Relaxed structures: ScSn3As4

In ScSn3As4, every As atom was replaced by N, Si or Ge. Each began in the structure of ScSn3As4, and the atoms and the lattice relaxed within its symmetry.

ScSn3As4 (Pm-3m), relaxed in PBE (VASP):
{"group": "Pm-3m", "cell": {"a": 5.745}, "sites": [["As", "1b", 0.5, 0.5, 0.5], ["As", "3d", 0, 0, 0.5], ["Sc", "1a", 0, 0, 0], ["Sn", "3c", 0, 0.5, 0.5]]}

ScSn3Si4 (Pm-3m), held on the lattice of ScSn3As4, relaxed in PBE (VASP):
{"group": "Pm-3m", "cell": {"a": 5.745}, "sites": [["Sc", "1a", 0, 0, 0], ["Si", "1b", 0.5, 0.5, 0.5], ["Si", "3d", 0, 0, 0.5], ["Sn", "3c", 0, 0.5, 0.5]]}
